Relaxed structures: Si2CGe

One point defect at a time was put into Si2CGe: Ge vacancy (site 1 of 3); Si-on-Ge antisite (site 1 of 3). The perfect cell has 36 atoms. Its lattice was held, and the atoms relaxed.

Si2CGe (P3m1), relaxed in PBE (VASP):
{"group": "P3m1", "cell": {"a": 3.464, "c": 17.806}, "sites": [["C", "1a", 0, 0, 0.5083], ["C", "1a", 0, 0, 0.9798], ["C", "1c", "2/3", "1/3", 0.842], ["Ge", "1b", "1/3", "2/3", 0.1446], ["Ge", "1b", "1/3", "2/3", 0.6725], ["Ge", "1c", "2/3", "1/3", 0.3387], ["Si", "1a", 0, 0, 0.401], ["Si", "1a", 0, 0, 0.8729], ["Si", "1b", "1/3", "2/3", 0.0099], ["Si", "1b", "1/3", "2/3", 0.5385], ["Si", "1c", "2/3", "1/3", 0.2066], ["Si", "1c", "2/3", "1/3", 0.7353]]}

A neutral Ge vacancy (site 1 of 3) in Si2CGe (P3m1), 36-atom cell, relaxed in PBE (VASP):
{"group": "P31m", "cell": {"a": 6.0, "c": 17.806}, "sites": [["C", "3c", 0, 0.3359, 0.0222], ["C", "3c", 0, 0.344, 0.4907], ["C", "3c", 0, 0.6727, 0.161], ["Ge", "1a", 0, 0, 0.8573], ["Ge", "2b", "1/3", "2/3", 0.3236], ["Ge", "2b", "1/3", "2/3", 0.8553], ["Ge", "3c", 0, 0.6665, 0.6603], ["Si", "1a", 0, 0, 0.4453], ["Si", "1a", 0, 0, 0.9926], ["Si", "2b", "1/3", "2/3", 0.4598], ["Si", "2b", "1/3", "2/3", 0.9912], ["Si", "3c", 0, 0.3333, 0.5962], ["Si", "3c", 0, 0.3345, 0.1304], ["Si", "3c", 0, 0.669, 0.7935], ["Si", "3c", 0, 0.7448, 0.268]]}

A neutral Si-on-Ge antisite (site 1 of 3) in Si2CGe (P3m1), 36-atom cell, relaxed in PBE (VASP):
{"group": "P31m", "cell": {"a": 6.0, "c": 17.806}, "sites": [["C", "3c", 0, 0.3329, 0.4912], ["C", "3c", 0, 0.3336, 0.0207], ["C", "3c", 0, 0.667, 0.1587], ["Ge", "1a", 0, 0, 0.8555], ["Ge", "2b", "1/3", "2/3", 0.3274], ["Ge", "2b", "1/3", "2/3", 0.8553], ["Ge", "3c", 0, 0.6664, 0.661], ["Si", "1a", 0, 0, 0.3264], ["Si", "1a", 0, 0, 0.4592], ["Si", "1a", 0, 0, 0.9905], ["Si", "2b", "1/3", "2/3", 0.461], ["Si", "2b", "1/3", "2/3", 0.9904], ["Si", "3c", 0, 0.333, 0.5985], ["Si", "3c", 0, 0.3335, 0.1277], ["Si", "3c", 0, 0.6668, 0.7933], ["Si", "3c", 0, 0.672, 0.2657]]}
